Relaxed structures: K2PtSb2

Films of K2PtSb2 with (100) faces were cut to different thicknesses. Each has the bulk's composition, and bare surfaces. Indices refer to the conventional cell of the ordered crystal (Cmcm). The in-plane lattice was held at the bulk's, and all atoms relaxed.

K2PtSb2 (Cmcm), relaxed in r2SCAN:
{"group": "Cmcm", "cell": {"a": 7.073, "b": 14.38, "c": 6.521}, "sites": [["K", "4c", 0, 0.1945, 0.75], ["K", "4c", 0, 0.4052, 0.25], ["Pt", "4a", 0, 0, 0], ["Sb", "8g", 0.1991, 0.1096, 0.25]]}

K2PtSb2 (Cmcm), relaxed in r2SCAN+rVV10:
{"group": "Cmcm", "cell": {"a": 6.951, "b": 14.392, "c": 6.403}, "sites": [["K", "4c", 0, 0.1942, 0.75], ["K", "4c", 0, 0.405, 0.25], ["Pt", "4a", 0, 0, 0], ["Sb", "8g", 0.2027, 0.111, 0.25]]}

The (100) surface of K2PtSb2 (Cmcm), 6.9 Å film, relaxed in r2SCAN:
20
Lattice="14.391 0 0 0 6.5164 0 0 0 19.2759" pbc="T T F"
K 9.554 1.629 7.173
K 4.837 4.887 7.173
Sb 5.762 1.629 7.295
Sb 8.629 4.887 7.295
K 2.074 1.629 8.262
K 12.317 4.887 8.262
Pt 7.196 0 8.841
Pt 7.196 3.258 8.841
Sb 12.747 1.629 9.159
Sb 1.644 4.887 9.159
Sb 5.551 1.629 10.117
Sb 8.84 4.887 10.117
Pt 0 0 10.435
Pt 0 3.258 10.435
K 9.27 1.629 11.013
K 5.121 4.887 11.013
Sb 12.957 1.629 11.98
Sb 1.434 4.887 11.98
K 2.359 1.629 12.103
K 12.032 4.887 12.103

The (100) surface of K2PtSb2 (Cmcm), 6.9 Å film, relaxed in PBEsol:
20
Lattice="14.4962 0 0 0 6.3766 0 0 0 19.2759" pbc="T T F"
Sb 5.905 1.594 7.187
Sb 8.592 4.782 7.187
K 9.678 1.594 7.32
K 4.818 4.782 7.32
K 2.015 1.594 8.203
K 12.482 4.782 8.203
Pt 7.248 0 8.842
Pt 7.248 3.188 8.842
Sb 12.758 1.594 9.274
Sb 1.738 4.782 9.274
Sb 5.51 1.594 10.002
Sb 8.986 4.782 10.002
Pt 0 0 10.434
Pt 0 3.188 10.434
K 9.263 1.594 11.073
K 5.233 4.782 11.073
K 2.43 1.594 11.956
K 12.066 4.782 11.956
Sb 13.153 1.594 12.089
Sb 1.343 4.782 12.089

The (100) surface of K2PtSb2 (Cmcm), 6.9 Å film, relaxed in r2SCAN+rVV10:
20
Lattice="14.3827 0 0 0 6.4041 0 0 0 19.2759" pbc="T T F"
Sb 5.801 1.601 7.188
Sb 8.582 4.803 7.188
K 9.618 1.601 7.256
K 4.764 4.803 7.256
K 2.003 1.601 8.218
K 12.38 4.803 8.218
Pt 7.191 0 8.796
Pt 7.191 3.202 8.796
Sb 12.67 1.601 9.274
Sb 1.713 4.803 9.274
Sb 5.478 1.601 10.002
Sb 8.904 4.803 10.002
Pt 0 0 10.48
Pt 0 3.202 10.48
K 9.194 1.601 11.058
K 5.189 4.803 11.058
K 2.427 1.601 12.02
K 11.956 4.803 12.02
Sb 12.992 1.601 12.088
Sb 1.39 4.803 12.088

The (100) surface of K2PtSb2 (Cmcm), 10.3 Å film, relaxed in r2SCAN:
30
Lattice="14.391 0 0 0 6.5164 0 0 0 22.7217" pbc="T T F"
Sb 5.877 1.629 6.513
Sb 8.514 4.887 6.513
K 9.769 1.629 7.317
K 4.622 4.887 7.317
Pt 7.196 0 8.186
K 1.821 1.629 8.227
Pt 7.196 3.258 8.186
K 12.57 4.887 8.227
Sb 5.447 1.629 9.332
Sb 8.944 4.887 9.332
Sb 12.837 1.629 9.928
Sb 1.554 4.887 9.928
Pt 0 0 11.361
K 2.801 1.629 11.361
K 8.486 1.629 11.361
Pt 0 3.258 11.361
K 5.905 4.887 11.361
K 11.59 4.887 11.361
Sb 12.837 1.629 12.793
Sb 1.554 4.887 12.793
Sb 5.447 1.629 13.389
Sb 8.944 4.887 13.389
Pt 7.196 0 14.536
K 1.821 1.629 14.495
Pt 7.196 3.258 14.536
K 12.57 4.887 14.495
K 9.769 1.629 15.404
K 4.622 4.887 15.404
Sb 5.877 1.629 16.208
Sb 8.514 4.887 16.208

The (100) surface of K2PtSb2 (Cmcm), 10.3 Å film, relaxed in PBEsol:
30
Lattice="14.4962 0 0 0 6.3766 0 0 0 22.7217" pbc="T T F"
Sb 5.985 1.594 6.588
Sb 8.511 4.782 6.588
K 9.878 1.594 7.451
K 4.618 4.782 7.451
K 1.702 1.594 8.223
K 12.794 4.782 8.223
Pt 7.248 0 8.327
Pt 7.248 3.188 8.327
Sb 5.444 1.594 9.412
Sb 9.052 4.782 9.412
Sb 12.941 1.594 9.908
Sb 1.555 4.782 9.908
Pt 0 0 11.361
K 2.783 1.594 11.361
K 8.541 1.594 11.361
Pt 0 3.188 11.361
K 5.955 4.782 11.361
K 11.713 4.782 11.361
Sb 12.941 1.594 12.814
Sb 1.555 4.782 12.814
Sb 5.444 1.594 13.31
Sb 9.052 4.782 13.31
Pt 7.248 0 14.395
Pt 7.248 3.188 14.395
K 1.702 1.594 14.499
K 12.794 4.782 14.499
K 9.878 1.594 15.27
K 4.618 4.782 15.27
Sb 5.985 1.594 16.134
Sb 8.511 4.782 16.134

The (100) surface of K2PtSb2 (Cmcm), 10.3 Å film, relaxed in r2SCAN+rVV10:
30
Lattice="14.3827 0 0 0 6.4041 0 0 0 22.7217" pbc="T T F"
Sb 5.877 1.601 6.556
Sb 8.506 4.803 6.556
K 9.816 1.601 7.4
K 4.567 4.803 7.4
K 1.752 1.601 8.219
K 12.631 4.803 8.219
Pt 7.191 0 8.259
Pt 7.191 3.202 8.259
Sb 5.404 1.601 9.373
Sb 8.979 4.803 9.373
Sb 12.817 1.601 9.916
Sb 1.566 4.803 9.916
Pt 0 0 11.361
K 2.763 1.601 11.361
K 8.495 1.601 11.361
Pt 0 3.202 11.361
K 5.887 4.803 11.361
K 11.62 4.803 11.361
Sb 12.817 1.601 12.806
Sb 1.566 4.803 12.806
Sb 5.404 1.601 13.348
Sb 8.979 4.803 13.348
Pt 7.191 0 14.463
K 1.752 1.601 14.503
Pt 7.191 3.202 14.463
K 12.631 4.803 14.503
K 9.816 1.601 15.321
K 4.567 4.803 15.321
Sb 5.877 1.601 16.166
Sb 8.506 4.803 16.166

The (100) surface of K2PtSb2 (Cmcm), 13.8 Å film, relaxed in r2SCAN:
40
Lattice="14.391 0 0 0 6.5164 0 0 0 26.1674" pbc="T T F"
Sb 5.855 1.629 6.575
Sb 8.536 4.887 6.575
K 9.727 1.629 7.082
K 4.664 4.887 7.082
Pt 7.196 0 8.216
K 1.859 1.629 8.226
Pt 7.196 3.258 8.216
K 12.532 4.887 8.226
Sb 5.432 1.629 9.375
Sb 8.959 4.887 9.375
Sb 12.693 1.629 9.532
Sb 1.698 4.887 9.532
Pt 0 0 10.738
Pt 0 3.258 10.738
K 8.654 1.629 10.898
K 5.737 4.887 10.898
K 2.757 1.629 11.677
K 11.634 4.887 11.677
Sb 13.003 1.629 12.358
Sb 1.388 4.887 12.358
Sb 5.807 1.629 13.81
Sb 8.584 4.887 13.81
K 9.952 1.629 14.49
K 4.439 4.887 14.49
K 1.459 1.629 15.269
K 12.932 4.887 15.269
Pt 7.196 0 15.43
Pt 7.196 3.258 15.43
Sb 5.497 1.629 16.635
Sb 8.894 4.887 16.635
Sb 12.627 1.629 16.792
Sb 1.764 4.887 16.792
K 9.055 1.629 17.941
K 5.336 4.887 17.941
Pt 0 0 17.951
Pt 0 3.258 17.951
K 2.532 1.629 19.086
K 11.859 4.887 19.086
Sb 13.05 1.629 19.592
Sb 1.341 4.887 19.592

The (100) surface of K2PtSb2 (Cmcm), 13.8 Å film, relaxed in r2SCAN+rVV10:
40
Lattice="14.3827 0 0 0 6.4041 0 0 0 26.1674" pbc="T T F"
Sb 5.874 1.601 6.629
Sb 8.509 4.803 6.629
K 9.756 1.601 7.236
K 4.627 4.803 7.236
Pt 7.191 0 8.306
K 1.821 1.601 8.294
Pt 7.191 3.202 8.306
K 12.562 4.803 8.294
Sb 5.389 1.601 9.43
Sb 8.994 4.803 9.43
Sb 12.655 1.601 9.656
Sb 1.728 4.803 9.656
Pt 0 0 10.854
Pt 0 3.202 10.854
K 8.603 1.601 11.011
K 5.779 4.803 11.011
K 2.766 1.601 11.696
K 11.617 4.803 11.696
Sb 12.979 1.601 12.479
Sb 1.403 4.803 12.479
Sb 5.788 1.601 13.688
Sb 8.595 4.803 13.688
K 9.957 1.601 14.472
K 4.425 4.803 14.472
K 1.412 1.601 15.157
K 12.971 4.803 15.157
Pt 7.191 0 15.313
Pt 7.191 3.202 15.313
Sb 5.463 1.601 16.512
Sb 8.919 4.803 16.512
Sb 12.58 1.601 16.738
Sb 1.802 4.803 16.738
Pt 0 0 17.862
K 9.012 1.601 17.874
Pt 0 3.202 17.862
K 5.371 4.803 17.874
K 2.564 1.601 18.932
K 11.818 4.803 18.932
Sb 13.065 1.601 19.538
Sb 1.318 4.803 19.538
